Relaxed structures: Ti3O5

Films of Ti3O5 with (001) faces were cut to different thicknesses. Each has the bulk's composition, and bare surfaces. The in-plane lattice was held at the bulk's, and all atoms relaxed.

Ti3O5 (Cmcm), spin-polarized, relaxed in PBEsol:
{"group": "Cmcm", "cell": {"a": 3.759, "b": 9.742, "c": 9.905}, "sites": [["O", "4c", 0, 0.2674, 0.75], ["O", "8f", 0, 0.1816, 0.0672], ["O", "8f", 0, 0.4488, 0.1243], ["Ti", "4c", 0, 0.3, 0.25], ["Ti", "8f", 0, 0.3694, 0.5563]]}

The (001) surface of Ti3O5 (Cmcm), 5.0 Å film, spin-polarized, relaxed in PBEsol:
8
Lattice="5.221 -0.0005 0 -1.3528 3.507 0 0 0 16.8358" pbc="T T F"
O -0.105 1.974 6.866
O 2.378 2.932 6.942
Ti 3.462 1.335 7.063
O 2.022 0.78 8.418
Ti 0.807 2.326 8.418
Ti 3.462 1.335 9.773
O 2.378 2.932 9.893
O -0.105 1.974 9.97

The (001) surface of Ti3O5 (Cmcm), 9.9 Å film, spin-polarized, relaxed in PBEsol:
16
Lattice="5.221 -0.0005 0 -1.3528 3.507 0 0 0 21.7883" pbc="T T F"
O 2.158 2.847 6.59
Ti 3.247 1.252 6.927
O -0.344 1.882 7.149
Ti 1.053 2.421 8.289
O 2.201 0.849 8.568
O -0.277 1.908 9.68
O 2.228 2.874 10.161
Ti 3.311 1.277 10.439
Ti 0.557 2.229 11.349
O 1.64 0.633 11.628
O 4.145 1.599 12.109
O 1.667 2.657 13.221
Ti 2.815 1.086 13.499
O 4.212 1.625 14.639
Ti 0.621 2.254 14.862
O 1.711 0.66 15.199

The (001) surface of Ti3O5 (Cmcm), 14.9 Å film, spin-polarized, relaxed in PBEsol:
24
Lattice="5.221 -0.0005 0 -1.3528 3.507 0 0 0 26.7408" pbc="T T F"
O 2.209 2.866 6.595
Ti 3.295 1.271 6.937
O -0.293 1.901 7.169
Ti 1.104 2.44 8.294
O 2.255 0.87 8.586
O -0.22 1.93 9.696
O 2.27 2.89 10.212
Ti 3.358 1.295 10.422
Ti 0.58 2.238 11.386
O 1.667 0.643 11.639
O 4.178 1.612 12.137
Ti 2.816 1.086 13.37
O 1.623 2.641 13.37
O 4.178 1.612 14.603
O 1.667 0.643 15.101
Ti 0.58 2.238 15.354
Ti 3.358 1.295 16.319
O 2.27 2.89 16.529
O -0.22 1.93 17.045
O 2.255 0.87 18.155
Ti 1.104 2.44 18.447
O -0.293 1.901 19.572
Ti 3.295 1.271 19.804
O 2.209 2.866 20.146
